Relaxed structures: Ag3In

One point defect at a time was put into Ag3In: Ag vacancy; In vacancy; C interstitial. The perfect cell has 32 atoms. Its lattice was held, and the atoms relaxed.

A neutral Ag vacancy in Ag3In (Pm-3m), 32-atom cell, relaxed in PBEsol (VASP):
{"group": "P4/mmm", "cell": {"a": 8.277, "c": 8.277}, "sites": [["Ag", "1b", 0, 0, 0.5], ["Ag", "1c", 0.5, 0.5, 0], ["Ag", "1d", 0.5, 0.5, 0.5], ["Ag", "2e", 0, 0.5, 0.5], ["Ag", "2f", 0, 0.5, 0], ["Ag", "8s", 0, 0.2485, 0.25], ["Ag", "8t", 0.2501, 0.5, 0.2476], ["In", "4j", 0.2415, 0.2415, 0], ["In", "4k", 0.25, 0.25, 0.5]]}

A neutral In vacancy in Ag3In (Pm-3m), 32-atom cell, relaxed in PBEsol (VASP):
{"group": "Pm-3m", "cell": {"a": 8.277}, "sites": [["Ag", "12i", 0, 0.2454, 0.2454], ["Ag", "12j", 0.2492, 0.2492, 0.5], ["In", "1b", 0.5, 0.5, 0.5], ["In", "3c", 0, 0.5, 0.5], ["In", "3d", 0, 0, 0.5]]}

A neutral C interstitial in Ag3In (Pm-3m), 32-atom cell, relaxed in PBEsol (VASP):
{"group": "P4/mmm", "cell": {"a": 8.277, "c": 8.277}, "sites": [["Ag", "4l", 0, 0.2641, 0], ["Ag", "4m", 0, 0.2577, 0.5], ["Ag", "4n", 0.2526, 0.5, 0], ["Ag", "4o", 0.2533, 0.5, 0.5], ["Ag", "8r", 0.2497, 0.2497, 0.2513], ["C", "1a", 0, 0, 0], ["In", "2g", 0, 0, 0.2698], ["In", "2h", 0.5, 0.5, 0.2469], ["In", "4i", 0, 0.5, 0.2512]]}
